Relaxed structures: Si6C5Ge

The amount of Ga in Si6C5Ge was varied, by putting it in place of one Si atom (site 2 of 4) in cells of 48, 24 and 12 atoms. In each cell the atoms and the lattice relaxed.

Si6C5Ge (Pmm2), relaxed in LDA (VASP):
{"group": "Pmm2", "cell": {"a": 3.075, "b": 9.9, "c": 4.509}, "sites": [["C", "1d", 0.5, 0.5, 0.4907], ["C", "2g", 0, 0.3488, 0.9936], ["C", "2h", 0.5, 0.1921, 0.4948], ["Ge", "1a", 0, 0, 0.9812], ["Si", "1b", 0, 0.5, 0.7388], ["Si", "1c", 0.5, 0, 0.3762], ["Si", "2g", 0, 0.2038, 0.7309], ["Si", "2h", 0.5, 0.3444, 0.2373]]}

Si6C5Ge (Pmm2), relaxed in rSCAN (VASP):
{"group": "Pmm2", "cell": {"a": 3.095, "b": 9.902, "c": 4.525}, "sites": [["C", "1d", 0.5, 0.5, 0.4912], ["C", "2g", 0, 0.3482, 0.9938], ["C", "2h", 0.5, 0.1919, 0.4964], ["Ge", "1a", 0, 0, 0.9831], ["Si", "1b", 0, 0.5, 0.7394], ["Si", "1c", 0.5, 0, 0.3696], ["Si", "2g", 0, 0.2027, 0.7309], ["Si", "2h", 0.5, 0.344, 0.2372]]}

Ga substituting for Si (site 2 of 4) in Si6C5Ge (Pmm2), 4.17% Ga, relaxed in r2SCAN (our DFT code):
48
Lattice="-6.2299 -0.0033 -4.5797 6.2299 -0.0033 -4.5797 0 -9.8227 -0.0073" pbc="T T T"
Si -1.644 -9.821 -7.622
Si 1.644 -9.821 -7.622
C -1.663 -7.995 -6.981
C 1.663 -7.995 -6.981
C -1.557 -4.924 -6.904
C 1.557 -4.924 -6.904
C -1.571 -1.867 -6.91
C 1.571 -1.867 -6.91
Ga 0 -7.795 -5.887
Si 0 -2.001 -5.859
Si -3.111 -7.865 -5.829
Si 3.111 -7.865 -5.829
Si -3.104 -4.915 -5.771
Si 3.104 -4.915 -5.771
Si -3.098 -1.969 -5.805
Si 3.098 -1.969 -5.805
Si 0 -4.921 -5.75
Ge 0 -0.005 -4.795
C -3.101 -6.416 -4.625
C 3.101 -6.416 -4.625
C -3.107 -3.41 -4.602
C 0 -3.39 -4.608
C 3.107 -3.41 -4.602
Ge -2.885 -0.008 -4.6
Ge 2.885 -0.008 -4.6
C 0 -6.345 -4.539
Si -4.649 -6.471 -3.507
Si -1.548 -6.451 -3.488
Si 1.548 -6.451 -3.488
Si 4.649 -6.471 -3.507
Si -4.666 -3.386 -3.495
Si -1.555 -3.363 -3.482
Si 1.555 -3.363 -3.482
Si 4.666 -3.386 -3.495
Si -1.305 -0.005 -2.841
Si 1.305 -0.005 -2.841
C -1.53 -7.969 -2.274
C 1.53 -7.969 -2.274
C -1.564 -4.906 -2.312
C 1.564 -4.906 -2.312
C -1.547 -1.861 -2.261
C 1.547 -1.861 -2.261
Si 0 -7.84 -1.19
Si 0 -4.917 -1.186
Si 0 -1.99 -1.178
C 0 -6.405 -0.01
C 0 -3.431 -0.008
Ge 0 -0.003 -0.034

Ga substituting for Si (site 2 of 4) in Si6C5Ge (Pmm2), 4.17% Ga, relaxed in PBEsol (our DFT code):
48
Lattice="-6.2164 -0.0029 -4.572 6.2164 -0.0029 -4.572 0 -9.8265 -0.0063" pbc="T T T"
Si -1.64 -9.828 -7.582
Si 1.64 -9.828 -7.582
C -1.656 -7.998 -6.97
C 1.656 -7.998 -6.97
C -1.552 -4.925 -6.892
C 1.552 -4.925 -6.892
C -1.565 -1.868 -6.901
C 1.565 -1.868 -6.901
Ga 0 -7.787 -5.876
Si -3.106 -7.858 -5.82
Si 3.106 -7.858 -5.82
Si -3.098 -4.915 -5.763
Si 3.098 -4.915 -5.763
Si -3.092 -1.978 -5.798
Si 0 -2.007 -5.845
Si 3.092 -1.978 -5.798
Si 0 -4.92 -5.743
Ge 0 -9.826 -4.785
C -3.095 -6.414 -4.615
C 3.095 -6.414 -4.615
C -3.101 -3.415 -4.593
C 0 -3.395 -4.598
C 3.101 -3.415 -4.593
Ge -2.887 -0.007 -4.604
Ge 2.887 -0.007 -4.604
C 0 -6.343 -4.53
Si -4.64 -6.47 -3.501
Si -1.547 -6.451 -3.482
Si 1.547 -6.451 -3.482
Si 4.64 -6.47 -3.501
Si -4.657 -3.39 -3.489
Si -1.552 -3.367 -3.478
Si 1.552 -3.367 -3.478
Si 4.657 -3.39 -3.489
Si -1.326 -0.005 -2.822
Si 1.326 -0.005 -2.822
C -1.528 -7.969 -2.277
C 1.528 -7.969 -2.277
C -1.561 -4.907 -2.309
C 1.561 -4.907 -2.309
C -1.544 -1.864 -2.264
C 1.544 -1.864 -2.264
Si 0 -7.834 -1.191
Si 0 -4.919 -1.188
Si 0 -2 -1.181
C 0 -6.403 -0.009
C 0 -3.437 -0.008
Ge 0 -0.004 -0.041

Ga substituting for Si (site 2 of 4) in Si6C5Ge (Pmm2), 8.33% Ga, relaxed in r2SCAN (our DFT code):
24
Lattice="-3.1373 -0.0049 -4.6059 3.1373 -0.0049 -4.6059 0 -9.7791 -0.011" pbc="T T T"
C -1.57 -1.841 -6.902
C 1.57 -1.841 -6.902
Ga 0 -7.802 -5.861
Si 0 -4.892 -5.778
Si 0 -1.973 -5.834
Ge 0 -0.027 -4.695
C 0 -6.301 -4.578
C 0 -3.381 -4.618
Si -1.549 -6.444 -3.524
Si 1.549 -6.444 -3.524
Si -1.564 -3.358 -3.504
Si 1.564 -3.358 -3.504
Si -1.537 -9.775 -3.01
Si 1.537 -9.775 -3.01
C -1.493 -7.975 -2.385
C 1.493 -7.975 -2.385
C -1.577 -4.89 -2.32
C 1.577 -4.89 -2.32
Si 0 -7.825 -1.277
Si 0 -4.903 -1.19
Si 0 -1.966 -1.224
Ge 0 -9.777 -0.057
C 0 -6.405 -0.03
C 0 -3.394 -0.011

Ga substituting for Si (site 2 of 4) in Si6C5Ge (Pmm2), 8.33% Ga, relaxed in PBEsol (our DFT code):
24
Lattice="-3.1242 -0.004 -4.5951 3.1242 -0.004 -4.5951 0 -9.8006 -0.009" pbc="T T T"
Ga 0 -7.8 -5.85
Si 0 -4.898 -5.768
Si 0 -1.988 -5.824
Ge 0 -0.021 -4.7
C 0 -6.308 -4.567
C 0 -3.393 -4.606
Si -1.545 -6.451 -3.514
Si 1.545 -6.451 -3.514
Si -1.557 -3.37 -3.497
Si 1.557 -3.37 -3.497
Si -1.526 -9.8 -2.97
Si 1.526 -9.8 -2.97
C -1.488 -7.985 -2.382
C 1.488 -7.985 -2.382
C -1.57 -4.901 -2.315
C 1.57 -4.901 -2.315
C -1.56 -1.848 -2.297
C 1.56 -1.848 -2.297
Si 0 -7.83 -1.27
Si 0 -4.913 -1.188
Si 0 -1.983 -1.222
Ge 0 -9.799 -0.063
C 0 -6.414 -0.026
C 0 -3.409 -0.01

Ga substituting for Si (site 2 of 4) in Si6C5Ge (Pmm2), 16.7% Ga, relaxed in r2SCAN (our DFT code):
12
Lattice="-3.1326 0 0 0 -0.0094 -4.6603 0 -9.7823 -0.0217" pbc="T T T"
C 0 -3.391 -4.661
C 0 -6.317 -4.636
Si -1.566 -6.447 -3.576
Si -1.566 -3.37 -3.54
Si -1.566 -9.784 -3.041
C -1.566 -8.01 -2.508
C -1.566 -4.891 -2.338
C -1.566 -1.842 -2.315
Ga 0 -7.8 -1.294
Si 0 -4.897 -1.193
Si 0 -1.984 -1.239
Ge 0 -0.022 -0.083

Ga substituting for Si (site 2 of 4) in Si6C5Ge (Pmm2), 16.7% Ga, relaxed in PBEsol (our DFT code):
12
Lattice="-3.1238 0 0 0 -0.0072 -4.6522 0 -9.7857 -0.017" pbc="T T T"
C 0 -6.312 -4.624
C 0 -3.395 -4.65
Si -1.562 -6.444 -3.565
Si -1.562 -3.373 -3.533
Si -1.562 -0.007 -2.993
C -1.562 -8.008 -2.502
C -1.562 -4.892 -2.332
C -1.562 -1.851 -2.315
Ga 0 -7.787 -1.291
Si 0 -4.896 -1.191
Si 0 -1.993 -1.238
Ge 0 -0.017 -0.091

Ga substituting for Si (site 2 of 4) in Si6C5Ge (Pmm2), 16.7% Ga, relaxed in LDA (VASP):
12
Lattice="-3.1109 0 0 0 -0.0062 -4.6346 0 -9.7415 -0.0149" pbc="T T T"
C 0 -6.287 -4.607
C 0 -3.379 -4.633
Si -1.555 -6.417 -3.551
Si -1.555 -3.358 -3.52
Si -1.555 -0.004 -2.977
C -1.555 -7.969 -2.482
C -1.555 -4.87 -2.323
C -1.555 -1.841 -2.306
Ga 0 -7.75 -1.286
Si 0 -4.877 -1.187
Si 0 -1.985 -1.234
Ge 0 -0.01 -0.093

Ga substituting for Si (site 2 of 4) in Si6C5Ge (Pmm2), 16.7% Ga, relaxed in rSCAN (VASP):
12
Lattice="-3.1284 0 0 0 -0.0101 -4.656 0 -9.7737 -0.0231" pbc="T T T"
C 0 -3.39 -4.657
C 0 -6.309 -4.631
Si -1.564 -6.442 -3.574
Si -1.564 -3.369 -3.537
Si -1.564 -9.776 -3.031
C -1.564 -8.002 -2.51
C -1.564 -4.887 -2.336
C -1.564 -1.845 -2.312
Ga 0 -7.788 -1.297
Si 0 -4.893 -1.192
Si 0 -1.987 -1.239
Ge 0 -0.02 -0.086
